Computed properties of Mg2ZnHg4Te7 (R3m)

This crystal was derived from Mg2CdHg4Te7 (R3m; itself made from HgTe by substitution) by replacing Cd by Zn.

The geometry is from HSE06 (VASP, 450 eV cutoff) under symmetry constraints. Values from r2SCAN (VASP) and the machine-learned potential PET-MAD-S 1.6 follow a separate relaxation.

Computing times, on virtual CPUs of a shared Intel Xeon server
Method | k-points | One run
HSE06 (VASP) | 3×3×3 | 9.8 min on 16 CPUs
r2SCAN (VASP) | 6×6×6 | 3.8 min on 16 CPUs
mBEEF (VASP) | 6×6×6 | 8.5 min on 6 CPUs
PET-MAD-S 1.6 | n/a | under 1 s on 1 CPU
One run is the wall time to compute the 14-atom cell from scratch, at fixed geometry with those k-points, plus any analysis of its bands, orbitals and charges, which differs between methods. Semilocal runs correct the energies, forces and stresses of HSE06 (VASP) for a coarse k-mesh, and a single run's time leaves them out.

Spin-orbit coupling is left out of the properties listed below, though the crystal holds Hg and Te. The HSE06 k-mesh is coarse, which can put its gap about 0.1 eV off.

The crystal is trigonal (R3m). Its primitive cell in POSCAR format:
Mg2ZnHg4Te7
1.0
-4.5822 0 0
2.2911 -3.9683 0
2.2911 1.3228 26.1569
Mg Zn Te Hg
2 1 7 4
Direct
0.004 0.002 0.006
0.284 0.142 0.426
0.4286 0.7143 0.1429
0.9326 0.9663 0.899
0.5018 0.2509 0.7527
0.0711 0.5355 0.6066
0.64 0.82 0.46
0.2126 0.1063 0.3189
0.7815 0.3907 0.1722
0.3603 0.6802 0.0405
0.5739 0.287 0.8609
0.1433 0.5717 0.715
0.7125 0.8562 0.5687
0.8537 0.4269 0.2806

Mg has 4 Te at 2.79 to 2.80 Å; Zn has 4 Te at 2.68 to 2.75 Å; Hg has 4 Te at 2.82 to 2.84 Å.

Method | Band gap (eV) | Formation energy (eV/atom) | Volume per atom (Å³) | Bulk modulus (GPa)
HSE06 | 0.65 | −0.529 | 33.97 | n/a
r2SCAN | 0.23 | −0.476 | 34.02 | n/a
PET-MAD-S 1.6 | n/a | −0.505 | 33.99 | 39

In HSE06 the gap is direct; the valence edge is mainly Te p; the conduction edge is mainly Hg s and Te s.

At 0 K, PET-MAD-S 1.6 finds no imaginary vibration in a supercell of 56 atoms.